Relaxed structures: MnS2

In a sheet of MnS2, one S atom in 24 was replaced by P or As. All runs used one cell of 36 atoms, in which the atoms and the in-plane lattice relaxed.

A sheet of MnS2, spin-polarized, relaxed in HISS (our DFT code):
36
Lattice="0 11.7232 0 -10.1526 -5.8616 0 0 0 15.66" pbc="T T F"
S -8.46 -4.885 6.537
S -6.768 -1.954 6.537
S -3.384 -1.954 6.537
S -8.46 0.977 6.537
S -5.076 0.977 6.537
S -1.692 0.977 6.537
S -6.768 3.908 6.537
S -3.384 3.908 6.537
S 0 3.908 6.537
S -5.076 6.839 6.537
S -1.692 6.839 6.537
S 0 9.769 6.537
Mn -8.46 -2.931 7.83
Mn -5.076 -2.931 7.83
Mn -6.768 0 7.83
Mn -3.384 0 7.83
Mn 0 0 7.83
Mn -8.46 2.931 7.83
Mn -5.076 2.931 7.83
Mn -1.692 2.931 7.83
Mn -6.768 5.862 7.83
Mn -3.384 5.862 7.83
Mn 0 5.862 7.83
Mn -1.692 8.792 7.83
S -6.768 -3.908 9.124
S -8.46 -0.977 9.124
S -5.076 -0.977 9.124
S -1.692 -0.977 9.124
S -6.768 1.954 9.124
S -3.384 1.954 9.124
S 0 1.954 9.124
S -8.46 4.885 9.124
S -5.076 4.885 9.124
S -1.692 4.885 9.124
S -3.384 7.815 9.124
S 0 7.815 9.124

A sheet of MnS2, spin-polarized, relaxed in HSE06 (VASP):
36
Lattice="0 11.6804 0 -10.1156 -5.8402 0 0 0 15.66" pbc="T T F"
S -8.43 -4.867 6.527
S -6.744 -1.947 6.527
S -3.372 -1.947 6.527
S -8.43 0.973 6.527
S -5.058 0.973 6.527
S -1.686 0.973 6.527
S -6.744 3.893 6.527
S -3.372 3.893 6.527
S 0 3.893 6.527
S -5.058 6.814 6.527
S -1.686 6.814 6.527
S 0 9.734 6.527
Mn -8.43 -2.92 7.83
Mn -5.058 -2.92 7.83
Mn -6.744 0 7.83
Mn -3.372 0 7.83
Mn 0 0 7.83
Mn -8.43 2.92 7.83
Mn -5.058 2.92 7.83
Mn -1.686 2.92 7.83
Mn -6.744 5.84 7.83
Mn -3.372 5.84 7.83
Mn 0 5.84 7.83
Mn -1.686 8.76 7.83
S -6.744 -3.893 9.133
S -8.43 -0.973 9.133
S -5.058 -0.973 9.133
S -1.686 -0.973 9.133
S -6.744 1.947 9.133
S -3.372 1.947 9.133
S 0 1.947 9.133
S -8.43 4.867 9.133
S -5.058 4.867 9.133
S -1.686 4.867 9.133
S -3.372 7.787 9.133
S 0 7.787 9.133

P substituting for S in a sheet of MnS2, 1 in 24, spin-polarized, relaxed in r2SCAN (our DFT code):
36
Lattice="0 11.6019 0 -10.0475 -5.801 0 0 0 15.66" pbc="T T F"
S -8.381 -4.83 6.512
S -6.698 -1.933 6.513
S -3.342 -1.929 6.512
S -8.373 0.967 6.519
S -5.016 0.971 6.512
P -1.675 0.967 6.458
S -6.699 3.868 6.513
S -3.349 3.859 6.512
S -0.001 3.859 6.512
S -5.024 6.768 6.519
S -1.675 6.767 6.513
S -0.007 9.673 6.512
Mn -8.376 -2.902 7.83
Mn -5.024 -2.891 7.832
Mn -6.69 -0.005 7.832
Mn -3.338 0.006 7.83
Mn -0.011 0.006 7.83
Mn -8.373 2.91 7.832
Mn -5.021 2.899 7.83
Mn -1.675 2.887 7.83
Mn -6.707 5.796 7.832
Mn -3.341 5.796 7.832
Mn -0.008 5.796 7.832
Mn -1.675 8.705 7.83
S -8.38 -0.968 9.141
S -1.675 -0.959 9.141
S -10.045 1.94 9.141
S -6.694 1.928 9.141
S -3.343 1.93 9.141
S -0.006 1.93 9.141
S -5.017 4.833 9.141
S -6.703 7.729 9.141
S -3.352 7.741 9.141
S -5.077 -0.997 9.18
S -8.32 4.803 9.18
S -1.675 4.895 9.18

P substituting for S in a sheet of MnS2, 1 in 24, spin-polarized, relaxed in PBEsol (our DFT code):
36
Lattice="0 11.1038 0 -9.6162 -5.5519 0 0 0 15.66" pbc="T T F"
P -1.603 0.925 6.342
S -8.078 -4.617 6.48
S -6.4 -1.845 6.477
S -3.165 -1.799 6.48
S -8.014 0.925 6.482
S -4.743 0.935 6.48
S -3.181 3.64 6.48
S -0.024 3.64 6.48
S -6.421 3.707 6.477
S -4.808 6.477 6.482
S -1.603 6.465 6.477
S -0.041 9.304 6.48
Mn -8.006 -2.772 7.831
Mn -4.778 -2.753 7.821
Mn -6.376 0.014 7.821
Mn -8.043 2.798 7.821
Mn -4.816 2.78 7.831
Mn -3.201 5.515 7.821
Mn -0.005 5.515 7.821
Mn -6.445 5.566 7.821
Mn -1.603 8.319 7.831
Mn -3.127 0.045 7.867
Mn -0.078 0.045 7.867
Mn -1.603 2.686 7.867
S -9.595 -3.689 9.227
S -6.391 -3.686 9.17
S -7.99 -0.916 9.17
S -4.794 -0.917 9.181
S -6.43 1.866 9.17
S -3.227 1.863 9.227
S -8.027 4.635 9.181
S -4.831 4.636 9.17
S -1.603 4.611 9.181
S -3.202 7.378 9.17
S -0.004 7.378 9.17
S -1.603 10.154 9.227

As substituting for S in a sheet of MnS2, 1 in 24, spin-polarized, relaxed in r2SCAN (our DFT code):
36
Lattice="0 11.619 0 -10.0623 -5.8095 0 0 0 15.66" pbc="T T F"
As -1.677 0.968 6.302
S -8.39 -4.838 6.517
S -6.709 -1.937 6.519
S -3.349 -1.934 6.517
S -8.385 0.968 6.526
S -5.027 0.972 6.517
S -6.707 3.873 6.519
S -3.355 3.868 6.517
S 0.001 3.868 6.517
S -5.031 6.778 6.526
S -1.677 6.779 6.519
S -0.005 9.685 6.517
Mn -8.389 -2.907 7.833
Mn -5.035 -2.897 7.837
Mn -6.703 -0.007 7.837
Mn -3.366 -0.007 7.843
Mn -8.382 2.913 7.837
Mn -5.028 2.903 7.833
Mn -1.677 2.918 7.843
Mn -10.05 5.803 7.843
Mn -6.713 5.803 7.837
Mn -3.346 5.808 7.837
Mn -0.009 5.808 7.837
Mn -1.677 8.718 7.833
S -8.395 -0.97 9.143
S -1.677 -0.954 9.133
S -10.059 1.946 9.143
S -6.702 1.929 9.143
S -3.342 1.929 9.133
S -0.012 1.929 9.133
S -5.021 4.839 9.143
S -6.715 7.738 9.143
S -3.357 7.756 9.143
S -5.094 -1.005 9.187
S -8.322 4.805 9.187
S -1.677 4.914 9.187

As substituting for S in a sheet of MnS2, 1 in 24, spin-polarized, relaxed in PBEsol (our DFT code):
36
Lattice="0 11.1139 0 -9.625 -5.557 0 0 0 15.66" pbc="T T F"
As -1.604 0.926 6.211
S -8.096 -4.621 6.484
S -6.409 -1.848 6.477
S -3.162 -1.793 6.484
S -8.021 0.926 6.478
S -4.738 0.936 6.484
S -3.18 3.635 6.484
S -0.029 3.635 6.484
S -6.425 3.709 6.477
S -4.812 6.483 6.478
S -1.604 6.474 6.477
S -0.046 9.321 6.484
Mn -8.012 -2.774 7.832
Mn -4.787 -2.759 7.819
Mn -6.387 0.012 7.819
Mn -8.046 2.798 7.819
Mn -4.821 2.783 7.832
Mn -3.204 5.525 7.819
Mn -0.005 5.525 7.819
Mn -6.446 5.569 7.819
Mn -1.604 8.326 7.832
Mn -3.165 0.025 7.905
Mn -0.043 0.025 7.905
Mn -1.604 2.729 7.905
S -9.602 -3.692 9.23
S -6.396 -3.691 9.166
S -7.999 -0.915 9.166
S -4.817 -0.929 9.189
S -6.437 1.866 9.166
S -3.231 1.865 9.23
S -8.016 4.628 9.189
S -4.834 4.642 9.166
S -1.604 4.637 9.189
S -3.207 7.385 9.166
S -0.002 7.385 9.166
S -1.604 10.162 9.23

As substituting for S in a sheet of MnS2, 1 in 24, spin-polarized, relaxed in r2SCAN+rVV10 (our DFT code):
36
Lattice="0 11.558 0 -10.0096 -5.779 0 0 0 15.66" pbc="T T F"
As -1.668 0.963 6.301
S -8.346 -4.812 6.511
S -6.674 -1.927 6.513
S -3.331 -1.924 6.511
S -8.341 0.963 6.519
S -5 0.967 6.511
S -3.337 3.847 6.511
S 0.001 3.847 6.511
S -6.673 3.852 6.513
S -5.005 6.742 6.519
S -1.668 6.743 6.513
S -0.006 9.634 6.511
Mn -8.344 -2.891 7.834
Mn -5.007 -2.882 7.836
Mn -6.668 -0.006 7.836
Mn -3.349 -0.007 7.843
Mn -8.339 2.897 7.836
Mn -5.002 2.888 7.834
Mn -1.668 2.903 7.843
Mn -9.997 5.772 7.843
Mn -6.678 5.773 7.836
Mn -3.328 5.777 7.836
Mn -0.008 5.777 7.836
Mn -1.668 8.671 7.834
S -8.351 -0.965 9.148
S -1.668 -0.95 9.14
S -10.006 1.935 9.148
S -6.667 1.919 9.148
S -3.325 1.92 9.14
S -0.012 1.92 9.14
S -4.995 4.814 9.148
S -6.679 7.698 9.148
S -3.34 7.714 9.148
S -5.067 -0.999 9.193
S -8.279 4.78 9.193
S -1.668 4.888 9.193
